Relaxed structures: HfTi4C5

Films of HfTi4C5 were cut with (001), (100) or (110) faces. Each has the bulk's composition, and bare surfaces. Indices refer to the conventional cell of the ordered crystal (I4/m). On the cubic axes of the simpler crystal in which Ti and Hf aren't told apart, (001) is of the type {100}, (100) is of the type {310} and (110) is of the type {210}. The in-plane lattice was held at the bulk's, and all atoms relaxed.

The (001) surface of HfTi4C5 (I4/m), 8.7 Å film, relaxed in r2SCAN:
40
Lattice="6.9505 0 0 0 6.9505 0 0 0 19.5596" pbc="T T F"
C 3.475 3.475 6.45
Hf 0 0 6.452
C 2.134 0.71 6.48
C 6.24 2.134 6.48
C 0.71 4.817 6.48
C 4.817 6.24 6.48
Ti 4.152 1.394 6.593
Ti 1.394 2.799 6.593
Ti 5.557 4.152 6.593
Ti 2.799 5.557 6.593
C 0 0 8.637
Ti 2.09 0.689 8.686
C 4.181 1.349 8.684
Ti 6.262 2.09 8.686
C 1.349 2.77 8.684
Hf 3.475 3.475 8.715
C 5.602 4.181 8.684
Ti 0.689 4.861 8.686
C 2.77 5.602 8.684
Ti 4.861 6.262 8.686
Hf 0 0 10.845
C 2.127 0.705 10.875
Ti 4.164 1.385 10.873
C 6.245 2.127 10.875
Ti 1.385 2.787 10.873
C 3.475 3.475 10.922
Ti 5.565 4.164 10.873
C 0.705 4.824 10.875
Ti 2.787 5.565 10.873
C 4.824 6.245 10.875
Ti 2.082 0.677 12.967
Ti 6.274 2.082 12.967
Ti 0.677 4.869 12.967
Ti 4.869 6.274 12.967
C 0 0 13.11
C 4.186 1.341 13.08
C 1.341 2.765 13.08
Hf 3.475 3.475 13.107
C 5.609 4.186 13.08
C 2.765 5.609 13.08

The (001) surface of HfTi4C5 (I4/m), 8.7 Å film, relaxed in PBEsol:
40
Lattice="6.8972 0 0 0 6.8972 0 0 0 19.5596" pbc="T T F"
Hf 0 0 6.477
C 2.12 0.705 6.491
C 6.192 2.12 6.491
C 3.449 3.449 6.464
C 0.705 4.778 6.491
C 4.778 6.192 6.491
Ti 4.126 1.383 6.619
Ti 1.383 2.772 6.619
Ti 5.514 4.126 6.619
Ti 2.772 5.514 6.619
C 0 0 8.647
Ti 2.073 0.686 8.7
C 4.15 1.337 8.698
Ti 6.211 2.073 8.7
C 1.337 2.747 8.698
Hf 3.449 3.449 8.721
C 5.561 4.15 8.698
Ti 0.686 4.825 8.7
C 2.747 5.561 8.698
Ti 4.825 6.211 8.7
Hf 0 0 10.838
C 2.112 0.702 10.862
Ti 4.135 1.376 10.86
C 6.196 2.112 10.862
Ti 1.376 2.762 10.86
C 3.449 3.449 10.913
Ti 5.521 4.135 10.86
C 0.702 4.785 10.862
Ti 2.762 5.521 10.86
C 4.785 6.196 10.862
Ti 2.066 0.677 12.94
Ti 6.22 2.066 12.94
Ti 0.677 4.832 12.94
Ti 4.832 6.22 12.94
C 0 0 13.096
C 4.154 1.329 13.068
C 1.329 2.743 13.068
Hf 3.449 3.449 13.082
C 5.568 4.154 13.068
C 2.743 5.568 13.068

The (100) surface of HfTi4C5 (I4/m), 10.3 Å film, relaxed in r2SCAN:
30
Lattice="4.4063 0 0 0 6.9505 0 0 0 22.6305" pbc="T T F"
C 2.203 0.531 6.523
Ti 0 0.494 6.586
C 0 5.595 7.167
Ti 2.203 5.582 7.293
C 2.203 3.547 7.84
Hf 0 3.516 7.863
C 0 1.35 8.455
Ti 2.203 1.38 8.455
C 2.203 6.247 9.209
Ti 0 6.251 9.284
C 0 4.165 9.948
Ti 2.203 4.158 9.962
Ti 0 2.107 10.613
C 2.203 2.133 10.598
C 0 0 11.315
Hf 2.203 0 11.315
Ti 0 4.844 12.017
C 2.203 4.817 12.032
C 0 2.786 12.683
Ti 2.203 2.792 12.669
Ti 0 0.7 13.346
C 2.203 0.703 13.421
C 0 5.601 14.175
Ti 2.203 5.57 14.175
Hf 0 3.434 14.768
C 2.203 3.404 14.791
Ti 2.203 1.369 15.337
C 0 1.356 15.464
Ti 0 6.457 16.044
C 2.203 6.42 16.108

The (100) surface of HfTi4C5 (I4/m), 10.3 Å film, relaxed in PBEsol:
30
Lattice="4.3706 0 0 0 6.8972 0 0 0 22.6305" pbc="T T F"
Ti 0 0.508 6.623
C 2.185 0.537 6.558
C 0 5.553 7.186
Ti 2.185 5.539 7.315
Hf 0 3.483 7.886
C 2.185 3.52 7.851
C 0 1.337 8.49
Ti 2.185 1.367 8.497
C 2.185 6.198 9.223
Ti 0 6.199 9.297
C 0 4.135 9.958
Ti 2.185 4.132 9.971
Ti 0 2.089 10.617
C 2.185 2.117 10.601
C 0 0 11.315
Hf 2.185 0 11.315
Ti 0 4.808 12.013
C 2.185 4.78 12.03
C 0 2.762 12.672
Ti 2.185 2.765 12.659
Ti 0 0.698 13.333
C 2.185 0.699 13.408
Ti 2.185 5.53 14.134
C 0 5.56 14.14
Hf 0 3.414 14.744
C 2.185 3.378 14.78
Ti 2.185 1.358 15.315
C 0 1.344 15.445
Ti 0 6.389 16.008
C 2.185 6.36 16.072

The (110) surface of HfTi4C5 (I4/m), 9.8 Å film, relaxed in r2SCAN:
20
Lattice="4.4063 0 0 -2.2031 4.9148 0 0 0 21.8551" pbc="T T F"
C 0 1.219 6.512
Ti 2.203 1.169 6.621
C 2.203 2.859 7.546
Ti 0 2.881 7.621
C 2.203 0.006 8.339
Hf 2.203 4.9 8.378
C 0 2.002 9.498
Ti 2.203 1.973 9.506
Ti 0 3.934 10.48
C 2.203 3.926 10.473
Ti 0 0.981 11.375
C 2.203 0.989 11.382
Ti 2.203 2.941 12.349
C 0 2.913 12.357
Hf 2.203 0.015 13.477
C 2.203 4.909 13.516
Ti 0 2.034 14.234
C 2.203 2.056 14.31
Ti 2.203 3.746 15.235
C 0 3.696 15.343

The (110) surface of HfTi4C5 (I4/m), 9.8 Å film, relaxed in PBEsol:
20
Lattice="4.3706 0 0 -2.1853 4.8771 0 0 0 21.8551" pbc="T T F"
C 0 1.198 6.539
Ti 2.185 1.141 6.647
C 2.185 2.84 7.551
Ti 0 2.864 7.643
C 2.185 0.002 8.372
Hf 2.185 4.866 8.413
C 0 1.989 9.506
Ti 2.185 1.958 9.515
Ti 0 3.906 10.476
C 2.185 3.892 10.476
Ti 0 0.971 11.379
C 2.185 0.985 11.379
C 0 2.888 12.349
Ti 2.185 2.92 12.34
Hf 2.185 0.011 13.442
C 2.185 4.875 13.483
Ti 0 2.013 14.212
C 2.185 2.038 14.304
Ti 2.185 3.736 15.208
C 0 3.68 15.316
